Magnetic moments of LiCr3Fe3P4 (P-6m2)

The starting structure is that of LiFe6P4 (P-6m2), with the Fe on one of its sites replaced by Cr.

VASP relaxed the atoms and the lattice in PBE, with PBE PAW potentials (Li_sv, P, Cr_pv, Fe_pv), a 520 eV cutoff, Gaussian smearing of 0.1 eV and 5×5×9 k-points along the computed cell's own vectors. The spins are collinear and spin–orbit coupling is left out, so no moment has an orbital part. An atom's moment is the part within a sphere round it, so the atoms' moments needn't add up to the cell's. In a test, such moments on V to Ni lay typically 0.2 to 0.4 μB from measured ordered moments. In a test, a search of spin orders like the one below ended with antiparallel spins for three in four known antiferromagnets, and with parallel ones for seven in eight ferromagnets.

Computing times, on virtual CPUs of a shared server
Method | k-points | Work | Runs | Total CPU time
PBE (VASP) | 5×5×9 | 1 cell of 11 atoms, relaxed | 7 | 6.5 h
A total includes any relaxation, mostly from another method's geometry, and further runs for band edges, spin states, other properties or references, whose cells and meshes can differ.

The PBE formation energy is against the pure elements, each relaxed by the same method, and has no fitted corrections. In a test on known compounds, such values lay typically 0.05 eV per atom from measured enthalpies, and over 0.18 in one case of ten. It doesn't show whether the crystal is stable against other compounds.

The crystal is hexagonal (P-6m2). Its 11-atom cell in POSCAR format:
LiCr3Fe3P4
1.0
6.9108 0 0
-3.4554 5.9849 0
0 0 3.1494
Li P Cr Fe
1 4 3 3
Direct
0 0 0
0.3333 0.6667 0
0.3447 0.1723 0.5
0.8277 0.6553 0.5
0.8277 0.1723 0.5
0.5387 0.4613 0
0.5387 0.0774 0
0.9226 0.4613 0
0.2002 0.7998 0.5
0.2002 0.4004 0.5
0.5996 0.7998 0.5

Spin moments in μB, in the same order of atoms:
PBE: 0.00 −0.04 −0.07 −0.07 −0.07 1.20 1.20 1.20 0.83 0.83 0.83

Property | Method and value
Net spin moment of the 11-atom cell | PBE gives 5.88 μB
Formation energy | PBE gives −0.547 eV/atom
Volume | PBE gives 11.84 Å³ per atom

In PBE the state given has parallel spins, and no gap or one of under 0.1 eV. Its spins started with sizes of 3 μB on Cr and 3 μB on Fe. The crystal was first relaxed from a start with parallel spins, and two other patterns of signs were then tried at that geometry. The first state is the one given. The nearest other had antiparallel spins that cancel, and lay 12 meV per atom of Cr or Fe above it. An order that wasn't tried may lie lower. The relaxation kept the symmetry of the atoms and their starting spins. Any distortions of under 0.02 Å were then averaged out.